Relaxed structures: TiIrGe

In TiIrGe, every Ir atom was replaced by Ni or Pd. Each began in the structure of TiIrGe, and the atoms and the lattice relaxed within its symmetry.

TiIrGe (P-6m2), relaxed in LDA (Quantum ESPRESSO):
{"group": "P-6m2", "cell": {"a": 4.209, "c": 2.817}, "sites": [["Ge", "1f", "2/3", "1/3", 0.5], ["Ir", "1d", "1/3", "2/3", 0.5], ["Ti", "1a", 0, 0, 0]]}

TiIrGe (P-6m2), relaxed in OFR2 (VASP):
{"group": "P-6m2", "cell": {"a": 4.246, "c": 2.851}, "sites": [["Ge", "1f", "2/3", "1/3", 0.5], ["Ir", "1d", "1/3", "2/3", 0.5], ["Ti", "1a", 0, 0, 0]]}

TiNiGe (P-6m2), relaxed in PBEsol (our DFT code):
{"group": "P-6m2", "cell": {"a": 4.023, "c": 2.88}, "sites": [["Ge", "1f", "2/3", "1/3", 0.5], ["Ni", "1d", "1/3", "2/3", 0.5], ["Ti", "1a", 0, 0, 0]]}

TiNiGe (P-6m2), relaxed in LDA (Quantum ESPRESSO):
{"group": "P-6m2", "cell": {"a": 3.983, "c": 2.851}, "sites": [["Ge", "1f", "2/3", "1/3", 0.5], ["Ni", "1d", "1/3", "2/3", 0.5], ["Ti", "1a", 0, 0, 0]]}

TiNiGe (P-6m2), relaxed in OFR2 (VASP):
{"group": "P-6m2", "cell": {"a": 4.026, "c": 2.89}, "sites": [["Ge", "1f", "2/3", "1/3", 0.5], ["Ni", "1d", "1/3", "2/3", 0.5], ["Ti", "1a", 0, 0, 0]]}

TiNiGe (P-6m2), relaxed in HSE06 (our DFT code):
{"group": "P-6m2", "cell": {"a": 4.043, "c": 2.873}, "sites": [["Ge", "1f", "2/3", "1/3", 0.5], ["Ni", "1d", "1/3", "2/3", 0.5], ["Ti", "1a", 0, 0, 0]]}

TiPdGe (P-6m2), relaxed in PBEsol (our DFT code):
{"group": "P-6m2", "cell": {"a": 4.255, "c": 2.88}, "sites": [["Ge", "1f", "2/3", "1/3", 0.5], ["Pd", "1d", "1/3", "2/3", 0.5], ["Ti", "1a", 0, 0, 0]]}

TiPdGe (P-6m2), relaxed in LDA (Quantum ESPRESSO):
{"group": "P-6m2", "cell": {"a": 4.22, "c": 2.849}, "sites": [["Ge", "1f", "2/3", "1/3", 0.5], ["Pd", "1d", "1/3", "2/3", 0.5], ["Ti", "1a", 0, 0, 0]]}

TiPdGe (P-6m2), relaxed in OFR2 (VASP):
{"group": "P-6m2", "cell": {"a": 4.265, "c": 2.884}, "sites": [["Ge", "1f", "2/3", "1/3", 0.5], ["Pd", "1d", "1/3", "2/3", 0.5], ["Ti", "1a", 0, 0, 0]]}

TiPdGe (P-6m2), relaxed in HSE06 (our DFT code):
{"group": "P-6m2", "cell": {"a": 4.285, "c": 2.87}, "sites": [["Ge", "1f", "2/3", "1/3", 0.5], ["Pd", "1d", "1/3", "2/3", 0.5], ["Ti", "1a", 0, 0, 0]]}

TiNiGe (P-6m2), held on the lattice of TiIrGe, spin-polarized, relaxed in r2SCAN (our DFT code):
{"group": "P-6m2", "cell": {"a": 4.254, "c": 2.865}, "sites": [["Ge", "1f", "2/3", "1/3", 0.5], ["Ni", "1d", "1/3", "2/3", 0.5], ["Ti", "1a", 0, 0, 0]]}

TiNiGe (P-6m2), held on the lattice of TiIrGe, spin-polarized, relaxed in PBEsol (our DFT code):
{"group": "P-6m2", "cell": {"a": 4.239, "c": 2.84}, "sites": [["Ge", "1f", "2/3", "1/3", 0.5], ["Ni", "1d", "1/3", "2/3", 0.5], ["Ti", "1a", 0, 0, 0]]}

TiNiGe (P-6m2), held on the lattice of TiIrGe, spin-polarized, relaxed in LDA (Quantum ESPRESSO):
{"group": "P-6m2", "cell": {"a": 4.209, "c": 2.817}, "sites": [["Ge", "1f", "2/3", "1/3", 0.5], ["Ni", "1d", "1/3", "2/3", 0.5], ["Ti", "1a", 0, 0, 0]]}

TiNiGe (P-6m2), held on the lattice of TiIrGe, spin-polarized, relaxed in OFR2 (VASP):
{"group": "P-6m2", "cell": {"a": 4.246, "c": 2.851}, "sites": [["Ge", "1f", "2/3", "1/3", 0.5], ["Ni", "1d", "1/3", "2/3", 0.5], ["Ti", "1a", 0, 0, 0]]}

TiNiGe (P-6m2), held on the lattice of TiIrGe, spin-polarized, relaxed in HSE06 (our DFT code):
{"group": "P-6m2", "cell": {"a": 4.247, "c": 2.842}, "sites": [["Ge", "1f", "2/3", "1/3", 0.5], ["Ni", "1d", "1/3", "2/3", 0.5], ["Ti", "1a", 0, 0, 0]]}
